Relaxed structures: SbNbCl4I4

The Nb and Sb atoms of SbNbCl4I4 were arranged in different patterns on the sites that they share. All patterns used one cell of 20 atoms with 4 of these sites, and the atoms and the lattice relaxed.

SbNbCl4I4 (Cmmm), relaxed in PBE+D3(BJ) (VASP):
{"group": "Cmmm", "cell": {"a": 8.372, "b": 8.91, "c": 8.451}, "sites": [["Cl", "4g", 0.1991, 0.5, 0], ["Cl", "4h", 0.221, 0.5, 0.5], ["I", "8n", 0, 0.2222, 0.2674], ["Nb", "2d", 0, 0, 0.5], ["Sb", "2a", 0, 0, 0]]}
